Computed properties of Zr6In3C2As (Cm)

This crystal was modelled from Hf2InN (R3m) by replacing Hf by Zr, then replacing N by As, then replacing 66.7% of the As by C in an ordered pattern.

How was it computed?
r2SCAN: meta-GGA DFT, gave the structure
HSE06: hybrid DFT, relaxed for itself
PBEsol: plane-wave DFT, relaxed for itself

Computing times, on virtual CPUs of a shared AMD EPYC server
Method | k-points | One run
r2SCAN | 6×6×4 | 2.4 min on 1 CPU
PBEsol | 6×6×4 | 98 s on 1 CPU
r2SCAN (second run) | 6×6×4 | 85 s on 1 CPU
HSE06 | 6×6×4 | 2.1 min on 6 CPUs
One run is the wall time to compute the 12-atom cell from scratch, at fixed geometry with those k-points, plus any analysis of its bands, orbitals and charges, which differs between methods.

The formation energy's elemental references include diamond-cubic C. HSE06 tends to make a metal's bands too wide and its moments too large, so a GGA is often nearer to measurement. The density of states is a broadened average over interpolated bands, and can be 20% or more from the value at the Fermi level itself.

What does the calculation predict?
Formation energy (eV/atom): r2SCAN gives −0.760, HSE06 gives −0.760, PBEsol gives −0.689
Volume per atom (Å³): r2SCAN gives 19.84, HSE06 gives 19.69, PBEsol gives 19.27
Bulk modulus (GPa): PBEsol gives 111
Density of states within 0.4 eV of E_F (states/eV per atom): r2SCAN gives 0.45, HSE06 gives 0.35, PBEsol gives 0.50

It has no band gap in r2SCAN, and the states at the Fermi level are mainly Zr d. It has none in HSE06 either.

What is known of its stability?
At 0 K, r2SCAN finds no imaginary vibration at the zone centre. Its r2SCAN energy of mixing from Zr2InAs and Zr2InC in the R3m structure is +61 meV/atom.

Where are the atoms?
The crystal is monoclinic (Cm). Its primitive cell in extended XYZ format, in Å:
12
Lattice="-5.2225 3.0175 -0.0018 5.2205 3.0141 0.0036 -1.744 -1.0069 -7.5624" pbc="T T T"
C -3.488 4.018 -6.321
C -1.748 1.003 -6.321
As 0.001 4.023 -6.293
In 0.026 4.037 -2.576
In -3.48 3.982 -2.477
In -1.775 1.028 -2.477
Zr -0.154 0.086 -0.043
Zr 1.737 2.839 -0.042
Zr -1.582 3.109 -0.049
Zr -0.005 0.186 -4.972
Zr 1.898 2.918 -4.97
Zr -1.905 2.922 -4.976